Relaxed structures: TaSn

Films of TaSn with (001) faces were cut to different thicknesses. Each has the bulk's composition, and bare surfaces. The in-plane lattice was held at the bulk's, and all atoms relaxed.

TaSn (P213), relaxed in r2SCAN (our DFT code):
{"group": "P2_13", "cell": {"a": 5.419}, "sites": [["Sn", "4a", 0.0966, 0.5966, 0.9034], ["Ta", "4a", 0.1104, 0.1104, 0.1104]]}

TaSn (P213), relaxed in PBEsol (our DFT code):
{"group": "P2_13", "cell": {"a": 5.387}, "sites": [["Sn", "4a", 0.0966, 0.5966, 0.9034], ["Ta", "4a", 0.1097, 0.1097, 0.1097]]}

TaSn (P213), relaxed in r2SCAN+SOC (our DFT code):
{"group": "P2_13", "cell": {"a": 5.418}, "sites": [["Sn", "4a", 0.0965, 0.5965, 0.9035], ["Ta", "4a", 0.1104, 0.1104, 0.1104]]}

TaSn (P213), relaxed in optB88-vdW (CP2K):
{"group": "P2_13", "cell": {"a": 5.495}, "sites": [["Sn", "4a", 0.0961, 0.5961, 0.9039], ["Ta", "4a", 0.1108, 0.1108, 0.1108]]}

The (001) surface of TaSn (P213), 5.4 Å film, relaxed in r2SCAN (our DFT code):
8
Lattice="5.4188 0 0 0 5.4188 0 0 0 16.8758" pbc="T T F"
Sn 4.38 2.304 6.403
Ta 1.581 3.192 6.886
Sn 2.199 0.432 7.424
Ta 4.885 4.91 7.816
Ta 0.534 2.2 9.06
Sn 3.22 3.141 9.452
Ta 3.838 0.482 9.99
Sn 1.038 5.014 10.472

The (001) surface of TaSn (P213), 5.4 Å film, relaxed in PBEsol (our DFT code):
8
Lattice="5.3869 0 0 0 5.3869 0 0 0 16.8758" pbc="T T F"
Sn 4.356 2.277 6.425
Ta 1.576 3.184 6.901
Sn 2.183 0.437 7.428
Ta 4.86 4.876 7.816
Ta 0.527 2.182 9.06
Sn 3.203 3.13 9.448
Ta 3.811 0.491 9.975
Sn 1.031 4.97 10.451

The (001) surface of TaSn (P213), 5.4 Å film, relaxed in r2SCAN+SOC (our DFT code):
8
Lattice="5.4182 0 0 0 5.4182 0 0 0 16.8758" pbc="T T F"
Sn 4.392 2.302 6.406
Ta 1.593 3.195 6.89
Sn 2.197 0.436 7.42
Ta 4.882 4.904 7.807
Ta 0.536 2.195 9.069
Sn 3.221 3.145 9.455
Ta 3.825 0.486 9.985
Sn 1.026 5.011 10.469

The (001) surface of TaSn (P213), 5.4 Å film, relaxed in optB88-vdW (CP2K):
8
Lattice="5.4949 0 0 0 5.4949 0 0 0 16.8758" pbc="T T F"
Sn 4.424 2.381 6.259
Ta 1.569 3.227 6.871
Sn 2.239 0.419 7.385
Ta 4.968 4.963 7.85
Ta 0.527 2.216 9.025
Sn 3.256 3.166 9.491
Ta 3.926 0.48 10.004
Sn 1.071 5.128 10.617

The (001) surface of TaSn (P213), 8.1 Å film, relaxed in r2SCAN (our DFT code):
12
Lattice="5.4188 0 0 0 5.4188 0 0 0 19.5694" pbc="T T F"
Sn 4.577 2.199 6.318
Ta 1.759 3.188 6.809
Sn 2.378 0.396 7.516
Ta 5.042 4.748 7.651
Ta 0.708 2.163 9.043
Sn 3.383 3.185 9.296
Sn 0.673 4.943 10.273
Ta 3.418 0.546 10.527
Ta 2.333 3.38 11.919
Sn 5.088 2.313 12.054
Ta 4.468 4.94 12.76
Sn 1.868 0.51 13.252

The (001) surface of TaSn (P213), 8.1 Å film, relaxed in PBEsol (our DFT code):
12
Lattice="5.3869 0 0 0 5.3869 0 0 0 19.5694" pbc="T T F"
Sn 4.551 2.165 6.371
Ta 1.749 3.176 6.83
Sn 2.358 0.398 7.53
Ta 5.016 4.727 7.668
Ta 0.704 2.152 9.064
Sn 3.365 3.171 9.295
Sn 0.671 4.909 10.274
Ta 3.397 0.541 10.505
Ta 2.323 3.353 11.901
Sn 5.051 2.295 12.04
Ta 4.442 4.904 12.739
Sn 1.857 0.529 13.199

The (001) surface of TaSn (P213), 8.1 Å film, relaxed in r2SCAN+SOC (our DFT code):
12
Lattice="5.4182 0 0 0 5.4182 0 0 0 19.5694" pbc="T T F"
Sn 4.583 2.206 6.324
Ta 1.766 3.19 6.814
Sn 2.372 0.401 7.51
Ta 5.035 4.757 7.654
Ta 0.707 2.159 9.053
Sn 3.383 3.188 9.297
Sn 0.673 4.939 10.272
Ta 3.416 0.55 10.517
Ta 2.326 3.371 11.915
Sn 5.081 2.308 12.059
Ta 4.475 4.937 12.756
Sn 1.874 0.503 13.245

The (001) surface of TaSn (P213), 8.1 Å film, relaxed in optB88-vdW (CP2K):
12
Lattice="5.4949 0 0 0 5.4949 0 0 0 19.5694" pbc="T T F"
Sn 4.64 2.289 6.103
Ta 1.761 3.221 6.773
Sn 2.429 0.391 7.432
Ta 5.137 4.763 7.652
Ta 0.706 2.229 8.997
Sn 3.424 3.191 9.279
Sn 0.677 5.051 10.29
Ta 3.454 0.519 10.573
Ta 2.389 3.479 11.917
Sn 5.177 2.356 12.137
Ta 4.509 5.022 12.797
Sn 1.893 0.459 13.466

The (001) surface of TaSn (P213), 10.8 Å film, relaxed in r2SCAN (our DFT code):
16
Lattice="5.4188 0 0 0 5.4188 0 0 0 22.263" pbc="T T F"
Sn 4.338 2.314 6.371
Ta 1.511 3.229 6.844
Sn 2.123 0.447 7.41
Ta 4.784 4.883 7.772
Ta 0.527 2.111 9.079
Sn 3.174 3.225 9.317
Ta 3.313 0.573 10.252
Sn 0.56 4.893 10.338
Sn 4.858 2.184 11.925
Ta 2.106 3.283 12.011
Sn 2.244 0.516 12.946
Ta 4.892 4.82 13.184
Ta 0.634 2.174 14.491
Sn 3.296 3.157 14.853
Ta 3.907 0.519 15.419
Sn 1.08 5.023 15.892

The (001) surface of TaSn (P213), 10.8 Å film, relaxed in PBEsol (our DFT code):
16
Lattice="5.3869 0 0 0 5.3869 0 0 0 22.263" pbc="T T F"
Sn 4.312 2.28 6.423
Ta 1.506 3.213 6.873
Sn 2.112 0.446 7.438
Ta 4.767 4.854 7.785
Ta 0.523 2.104 9.101
Sn 3.157 3.212 9.329
Ta 3.294 0.57 10.255
Sn 0.559 4.868 10.343
Sn 4.828 2.175 11.92
Ta 2.093 3.263 12.008
Sn 2.23 0.519 12.934
Ta 4.864 4.797 13.162
Ta 0.62 2.161 14.477
Sn 3.275 3.139 14.825
Ta 3.88 0.519 15.39
Sn 1.074 4.974 15.84

The (001) surface of TaSn (P213), 10.8 Å film, relaxed in r2SCAN+SOC (our DFT code):
16
Lattice="5.4182 0 0 0 5.4182 0 0 0 22.263" pbc="T T F"
Sn 4.347 2.317 6.371
Ta 1.521 3.228 6.843
Sn 2.125 0.448 7.411
Ta 4.786 4.884 7.77
Ta 0.529 2.108 9.082
Sn 3.176 3.225 9.316
Ta 3.311 0.574 10.257
Sn 0.558 4.891 10.336
Sn 4.86 2.182 11.927
Ta 2.108 3.283 12.006
Sn 2.242 0.516 12.947
Ta 4.889 4.817 13.181
Ta 0.632 2.175 14.493
Sn 3.293 3.157 14.852
Ta 3.897 0.518 15.42
Sn 1.071 5.026 15.892

The (001) surface of TaSn (P213), 10.8 Å film, relaxed in optB88-vdW (CP2K):
16
Lattice="5.4949 0 0 0 5.4949 0 0 0 22.263" pbc="T T F"
Sn 4.266 2.455 6.161
Ta 1.381 3.263 6.781
Sn 2.078 0.444 7.277
Ta 4.779 4.981 7.81
Ta 0.439 2.121 9.004
Sn 3.133 3.22 9.278
Ta 3.389 0.541 10.163
Sn 0.591 4.955 10.355
Sn 4.904 2.208 11.908
Ta 2.106 3.289 12.1
Sn 2.362 0.472 12.985
Ta 5.056 4.868 13.259
Ta 0.716 2.233 14.453
Sn 3.417 3.191 14.986
Ta 4.114 0.515 15.482
Sn 1.229 5.202 16.102

The (001) surface of TaSn (P213), 13.5 Å film, relaxed in r2SCAN (our DFT code):
20
Lattice="5.4188 0 0 0 5.4188 0 0 0 24.9566" pbc="T T F"
Sn 4.513 2.173 6.322
Ta 1.689 3.133 6.797
Sn 2.296 0.343 7.45
Ta 4.955 4.732 7.682
Ta 0.676 2.06 9.034
Sn 3.322 3.126 9.286
Sn 0.625 4.851 10.269
Ta 3.376 0.472 10.368
Sn 4.998 2.128 11.922
Ta 2.233 3.369 11.933
Sn 2.288 0.581 13.035
Ta 4.943 4.759 13.024
Ta 0.667 2.237 14.588
Sn 3.334 3.277 14.688
Sn 0.613 5.002 15.67
Ta 3.386 0.649 15.923
Ta 2.246 3.396 17.275
Sn 5.006 2.367 17.506
Ta 4.399 4.995 18.16
Sn 1.804 0.536 18.635

The (001) surface of TaSn (P213), 13.5 Å film, relaxed in PBEsol (our DFT code):
20
Lattice="5.3869 0 0 0 5.3869 0 0 0 24.9566" pbc="T T F"
Sn 4.487 2.153 6.395
Ta 1.683 3.135 6.837
Sn 2.28 0.36 7.486
Ta 4.933 4.723 7.713
Ta 0.672 2.067 9.073
Sn 3.305 3.132 9.31
Sn 0.623 4.836 10.291
Ta 3.356 0.488 10.37
Sn 4.964 2.124 11.931
Ta 2.214 3.334 11.937
Sn 2.271 0.569 13.025
Ta 4.907 4.746 13.019
Ta 0.662 2.206 14.587
Sn 3.317 3.244 14.665
Sn 0.611 4.948 15.647
Ta 3.365 0.627 15.883
Ta 2.24 3.358 17.244
Sn 4.973 2.333 17.47
Ta 4.376 4.945 18.119
Sn 1.793 0.54 18.562

The (001) surface of TaSn (P213), 13.5 Å film, relaxed in r2SCAN+SOC (our DFT code):
20
Lattice="5.4182 0 0 0 5.4182 0 0 0 24.9566" pbc="T T F"
Sn 4.518 2.19 6.327
Ta 1.696 3.144 6.8
Sn 2.293 0.356 7.448
Ta 4.952 4.75 7.687
Ta 0.676 2.065 9.043
Sn 3.321 3.14 9.287
Sn 0.626 4.857 10.271
Ta 3.377 0.488 10.365
Sn 4.996 2.135 11.925
Ta 2.227 3.361 11.932
Sn 2.287 0.574 13.032
Ta 4.937 4.766 13.025
Ta 0.668 2.221 14.591
Sn 3.335 3.27 14.685
Sn 0.612 4.988 15.669
Ta 3.385 0.644 15.914
Ta 2.243 3.378 17.27
Sn 5.003 2.353 17.509
Ta 4.405 4.983 18.157
Sn 1.809 0.519 18.63

The (001) surface of TaSn (P213), 13.5 Å film, relaxed in optB88-vdW (CP2K):
20
Lattice="5.4949 0 0 0 5.4949 0 0 0 24.9566" pbc="T T F"
Sn 4.558 2.166 6.053
Ta 1.669 3.083 6.693
Sn 2.339 0.249 7.33
Ta 5.035 4.658 7.622
Ta 0.661 2.035 8.915
Sn 3.348 3.039 9.231
Sn 0.644 4.87 10.212
Ta 3.433 0.352 10.377
Sn 5.094 2.111 11.892
Ta 2.306 3.467 11.943
Ta 5.053 4.775 13.014
Sn 2.347 0.637 13.065
Ta 0.686 2.396 14.58
Sn 3.392 3.372 14.745
Sn 0.601 5.203 15.726
Ta 3.408 0.713 16.042
Ta 2.288 3.584 17.334
Sn 5.087 2.498 17.626
Ta 4.416 5.16 18.264
Sn 1.81 0.581 18.903
